Relaxed structures: Pb4CdTe5

In Pb4CdTe5, every Te atom was replaced by S or Se. Each began in the structure of Pb4CdTe5, and the atoms and the lattice relaxed within its symmetry.

Pb4CdTe5 (I4/m), relaxed in HSE06 (our DFT code):
{"group": "I4/m", "cell": {"a": 10.146, "c": 6.471}, "sites": [["Cd", "2b", 0, 0, 0.5], ["Pb", "8h", 0.0979, 0.2985, 0], ["Te", "2a", 0, 0, 0], ["Te", "8h", 0.096, 0.2854, 0.5]]}

Pb4CdTe5 (I4/m), relaxed in PBEsol (our DFT code):
{"group": "I4/m", "cell": {"a": 10.03, "c": 6.39}, "sites": [["Cd", "2b", 0, 0, 0.5], ["Pb", "8h", 0.0957, 0.2999, 0], ["Te", "2a", 0, 0, 0], ["Te", "8h", 0.0959, 0.2851, 0.5]]}

Pb4CdTe5 (I4/m), relaxed in BLYP (VASP):
{"group": "I4/m", "cell": {"a": 10.509, "c": 6.702}, "sites": [["Cd", "2b", 0, 0, 0.5], ["Pb", "8h", 0.0994, 0.2977, 0], ["Te", "2a", 0, 0, 0], ["Te", "8h", 0.0961, 0.2865, 0.5]]}

Pb4CdTe5 (I4/m), relaxed in TM (VASP):
{"group": "I4/m", "cell": {"a": 10.061, "c": 6.412}, "sites": [["Cd", "2b", 0, 0, 0.5], ["Pb", "8h", 0.0951, 0.3002, 0], ["Te", "2a", 0, 0, 0], ["Te", "8h", 0.0964, 0.2844, 0.5]]}

Pb4CdS5 (I4/m), relaxed in PBEsol (our DFT code):
{"group": "I4/m", "cell": {"a": 9.158, "c": 5.853}, "sites": [["Cd", "2b", 0, 0, 0.5], ["Pb", "8h", 0.1001, 0.2975, 0], ["S", "2a", 0, 0, 0], ["S", "8h", 0.0969, 0.2788, 0.5]]}

Pb4CdS5 (I4/m), relaxed in r2SCAN (our DFT code):
{"group": "I4/m", "cell": {"a": 9.274, "c": 5.927}, "sites": [["Cd", "2b", 0, 0, 0.5], ["Pb", "8h", 0.1025, 0.2963, 0], ["S", "2a", 0, 0, 0], ["S", "8h", 0.0983, 0.2772, 0.5]]}

Pb4CdS5 (I4/m), relaxed in BLYP (VASP):
{"group": "I4/m", "cell": {"a": 9.539, "c": 6.105}, "sites": [["Cd", "2b", 0, 0, 0.5], ["Pb", "8h", 0.1054, 0.2946, 0], ["S", "2a", 0, 0, 0], ["S", "8h", 0.0976, 0.2785, 0.5]]}

Pb4CdS5 (I4/m), relaxed in TM (VASP):
{"group": "I4/m", "cell": {"a": 9.213, "c": 5.885}, "sites": [["Cd", "2b", 0, 0, 0.5], ["Pb", "8h", 0.0993, 0.2979, 0], ["S", "2a", 0, 0, 0], ["S", "8h", 0.0982, 0.2777, 0.5]]}

Pb4CdSe5 (I4/m), relaxed in HSE06 (our DFT code):
{"group": "I4/m", "cell": {"a": 9.592, "c": 6.129}, "sites": [["Cd", "2b", 0, 0, 0.5], ["Pb", "8h", 0.1016, 0.2966, 0], ["Se", "2a", 0, 0, 0], ["Se", "8h", 0.0966, 0.2811, 0.5]]}

Pb4CdSe5 (I4/m), relaxed in PBEsol (our DFT code):
{"group": "I4/m", "cell": {"a": 9.483, "c": 6.055}, "sites": [["Cd", "2b", 0, 0, 0.5], ["Pb", "8h", 0.0985, 0.2982, 0], ["Se", "2a", 0, 0, 0], ["Se", "8h", 0.096, 0.2817, 0.5]]}

Pb4CdSe5 (I4/m), relaxed in BLYP (VASP):
{"group": "I4/m", "cell": {"a": 9.9, "c": 6.329}, "sites": [["Cd", "2b", 0, 0, 0.5], ["Pb", "8h", 0.1036, 0.2955, 0], ["Se", "2a", 0, 0, 0], ["Se", "8h", 0.0963, 0.2818, 0.5]]}

Pb4CdSe5 (I4/m), relaxed in TM (VASP):
{"group": "I4/m", "cell": {"a": 9.529, "c": 6.085}, "sites": [["Cd", "2b", 0, 0, 0.5], ["Pb", "8h", 0.0978, 0.2985, 0], ["Se", "2a", 0, 0, 0], ["Se", "8h", 0.0968, 0.2808, 0.5]]}
